Tetragonal Cs3KSe2 from first principles

This crystal was built from Cs3KS2 (P-4m2) by replacing S by Se.

Method
VASP relaxed the cell in r2SCAN, with PBE PAW potentials (K_sv, Se, Cs_sv), a 450 eV cutoff, Gaussian smearing of 0.02 eV. That geometry also served for the hybrid HSE06 (VASP).

Computing times, on virtual CPUs of a shared Intel Xeon server
Method | k-points | One run
r2SCAN (VASP) | 5×5×4 | not given
MS2 (GPAW) | 5×5×4 | 3.3 min on 2 CPUs
r2SCAN-L (VASP) | 5×5×4 | not given
HSE06 (VASP) | 3×3×2 | not given
PBEsol0 (PySCF) | 3×3×2 | not given
One run is the wall time to compute the 6-atom cell from scratch, at fixed geometry with those k-points, plus any analysis of its bands, orbitals and charges, which differs between methods.

For the thermal conductivity, force constants were fitted to randomly displaced supercells, with k-meshes of their own, for the phonons' Boltzmann equation with three-phonon, four-phonon and isotope scattering. The crystal is perfect, ordered and at its 0 K volume, and conduction and scattering by electrons are left out. With r2SCAN or PBEsol, half of about 90 measured crystals came within a fifth and nine in ten within a factor of 2, not counting the softest and most anharmonic, for which no value is given. Heat that tunnels between modes is added, by Wigner's formula. Where no program gave Born charges under r2SCAN, PBEsol's were used, which in eleven tests changed a value by up to 4%. Where vibrations are sensitive to thermal motion, as here, PBEsol has typically come out a sixth too low. A random alloy can conduct several times less than an ordered one, and tens of times less if its masses differ widely.

Properties
Band gap (eV): r2SCAN gives 2.05, HSE06 gives 2.54
Formation energy (eV/atom): r2SCAN gives −1.263
Volume per atom (Å³): r2SCAN gives 47.51
Mean lattice thermal conductivity at 300 K (W/(m K)): r2SCAN gives 0.532

In r2SCAN the gap is indirect; the valence edge is mainly Se p.

Stability
At 0 K, r2SCAN finds no imaginary vibration at the zone centre.

Structure
Tetragonal, P-4m2 (No. 115), with a = 5.865 Å, c = 8.286 Å
Se 2g (0, 1/2, 0.261)
K 1d (0, 0, 1/2)
Cs 1a (0, 0, 0), 1b (1/2, 1/2, 0), 1c (1/2, 1/2, 1/2)